CaGa2SiPN3 (Cm)

CaGa2SiPN3 was derived from CaGa2SiN4 (I-42m) by replacing 25% of the N by P in an ordered pattern.

Method
r2SCAN: meta-GGA DFT (our DFT code), gave the structure
HSE06: hybrid DFT (our DFT code), at the r2SCAN geometry
PBEsol: plane-wave DFT (our DFT code), relaxed for itself
SevenNet-0: machine-learned potential, relaxed for itself

Computing times, on virtual CPUs of a shared AMD EPYC server
Method | k-points | One run
r2SCAN (our DFT code) | 7×7×7 | 87 s on 1 CPU
PBEsol (our DFT code) | 7×7×7 | 60 s on 1 CPU
r2SCAN+D4 (our DFT code) | 7×7×7 | 64 s on 1 CPU
OFR2 (VASP) | 7×7×7 | not given
HSE06 (our DFT code) | 4×4×4 | 60 s on 1 CPU
SevenNet-0 | n/a | under 1 s on 1 CPU
One run is the wall time to compute the 8-atom cell from scratch, at fixed geometry with those k-points, plus any analysis of its bands, orbitals and charges, which differs between methods.

The formation energy's elemental references include orthorhombic P.

Structure
The crystal is monoclinic (Cm). Its primitive cell in POSCAR format:
CaGa2SiPN3
1.0
-2.6144 2.6144 4.4349
2.4068 -2.4068 4.1708
2.6685 2.4609 -4.3029
P N Si Ca Ga
1 3 1 1 2
Direct
0.1511 0.5936 0
0.4369 0.4037 0.5968
0.5744 0.1494 0
0.8401 0.807 0.4032
0.5364 0.4846 0
0.9868 0.0837 0
0.2647 0.7665 0.5549
0.7097 0.2115 0.4451

Ca has 3 N at 2.34 to 2.35 and 1 P at 2.63 Å; Ga has 3 N at 1.94 to 2.09 and 1 P at 2.34 Å; Si has 3 N at 1.75 to 1.78 and 1 P at 2.19 Å.

Properties
Property | Method and value
Band gap (eV) | r2SCAN gives 1.51, HSE06 gives 2.08, PBEsol gives 1.09
Formation energy (eV/atom) | r2SCAN gives −0.721, PBEsol gives −0.662, SevenNet-0 gives −0.598
Volume per atom (Å³) | r2SCAN gives 13.84, PBEsol gives 13.74, SevenNet-0 gives 14.39
Mean static permittivity | r2SCAN gives 13.2, PBEsol gives 14.2
Bulk modulus (GPa) | PBEsol gives 130, SevenNet-0 gives 88
Harmonic-mean electron mass (m_e) | r2SCAN gives 0.253, PBEsol gives 0.236

In r2SCAN the gap is indirect; the valence edge is mainly P p and N p. The cohesive energies that follow leave out zero-point motion and spin-orbit coupling. Auxiliary-field quantum Monte Carlo (AFQMC, in our DFT code with VASP) gives a cohesive energy of 4.52 ± 0.10 eV/atom at the r2SCAN geometry, while PBEsol gives 4.83, r2SCAN gives 4.48, Hartree-Fock gives 2.46 and the RPA on Hartree-Fock's orbitals gives 4.09.

Stability
At 0 K, r2SCAN finds no imaginary vibration at the zone centre.